Relaxed structures: MgCdS2

In MgCdS2, every Mg atom was replaced by Be or Zn. Each began in the structure of MgCdS2, and the atoms and the lattice relaxed within its symmetry.

MgCdS2 (I-42d), relaxed in optPBE-vdW (VASP):
{"group": "I-42d", "cell": {"a": 5.816, "c": 11.64}, "sites": [["Cd", "4b", 0, 0, 0.5], ["Mg", "4a", 0, 0, 0], ["S", "8d", 0.232, 0.75, 0.125]]}

MgCdS2 (I-42d), relaxed in vdW-DF (SIESTA):
{"group": "I-42d", "cell": {"a": 5.915, "c": 11.822}, "sites": [["Cd", "4b", 0, 0, 0.5], ["Mg", "4a", 0, 0, 0], ["S", "8d", 0.2318, 0.75, 0.125]]}

ZnCdS2 (I-42d), relaxed in optPBE-vdW (VASP):
{"group": "I-42d", "cell": {"a": 5.735, "c": 11.28}, "sites": [["Cd", "4b", 0, 0, 0.5], ["S", "8d", 0.2201, 0.75, 0.125], ["Zn", "4a", 0, 0, 0]]}

ZnCdS2 (I-42d), relaxed in vdW-DF (SIESTA):
{"group": "I-42d", "cell": {"a": 5.842, "c": 11.527}, "sites": [["Cd", "4b", 0, 0, 0.5], ["S", "8d", 0.2232, 0.75, 0.125], ["Zn", "4a", 0, 0, 0]]}
